Sr3Fe4Ni2Ge6 (Immm)

The starting structure is that of SrNi2P2 (Immm), with the Ni on one of its sites replaced by Fe, and P replaced by Ge.

Method
VASP relaxed the atoms and the lattice in PBE, with PBE PAW potentials (Fe_pv, Ni_pv, Ge_d, Sr_sv), a 520 eV cutoff, Gaussian smearing of 0.1 eV and 7×7×7 k-points along the computed cell's own vectors. The spins are collinear and spin–orbit coupling is left out, so no moment has an orbital part. An atom's moment is the part within a sphere round it, so the atoms' moments needn't add up to the cell's. In a test, such moments on V to Ni lay typically 0.2 to 0.4 μB from measured ordered moments. In a test, a search of spin orders like the one below ended with antiparallel spins for three in four known antiferromagnets, and with parallel ones for seven in eight ferromagnets.

Computing times, on virtual CPUs of a shared Intel Xeon server
Method | k-points | Work | Runs | Total CPU time
PBE (VASP) | 7×7×7 | 1 cell of 15 atoms, relaxed | 9 | 18 h
A total includes any relaxation, mostly from another method's geometry, and further runs for band edges, spin states, other properties or references, whose cells and meshes can differ.

The PBE formation energy is against the pure elements, each relaxed by the same method, and has no fitted corrections. In a test on known compounds, such values lay typically 0.05 eV per atom from measured enthalpies, and over 0.18 in one case of ten. It doesn't show whether the crystal is stable against other compounds.

Structure
The crystal is orthorhombic (Immm). Its 15-atom cell in POSCAR format:
Sr3Fe4Ni2Ge6
1.0
4.097 0 0
-2.0485 5.3985 6.1244
2.0485 -5.3985 6.1244
Fe Ni Ge Sr
4 2 6 3
Direct
0.7506 0.5856 0.0843
0.2494 0.0843 0.5856
0.2494 0.4144 0.9157
0.7506 0.9157 0.4144
0.7494 0.2494 0.7506
0.2506 0.7506 0.2494
0.6404 0.3097 0.029
0.3596 0.6903 0.971
0.6404 0.971 0.6903
0.3596 0.3596 0.6404
0.3596 0.029 0.3097
0.6404 0.6404 0.3596
0 0.3338 0.3338
0 0.6662 0.6662
0 0 0

Spin moments in μB, in the same order of atoms:
PBE: 1.00 −1.00 −1.00 1.00 0.07 −0.07 0.01 −0.01 0.01 0.04 −0.01 −0.04 0.00 0.00 0.00

Results
Property | Method and value
Net spin moment of the 15-atom cell | PBE gives 0.00 μB
Formation energy | PBE gives −0.353 eV/atom
Volume | PBE gives 18.06 Å³ per atom

In PBE the state given has antiparallel spins that cancel, and no gap or one of under 0.1 eV. Its spins started with sizes of 3 μB on Fe and 1.5 μB on Ni. The crystal was first relaxed from a start with parallel spins, and two other patterns of signs were then tried at that geometry. The lower lay 2 meV per atom of Fe or Ni below the first state, so it was relaxed in its turn and is the one given. The first had no atom with a moment of 0.1 μB or more, with a net moment of 0.00 μB for this cell. So small a difference leaves the true order open. The relaxation kept the symmetry of the atoms and their starting spins. Any distortions of under 0.02 Å were then averaged out.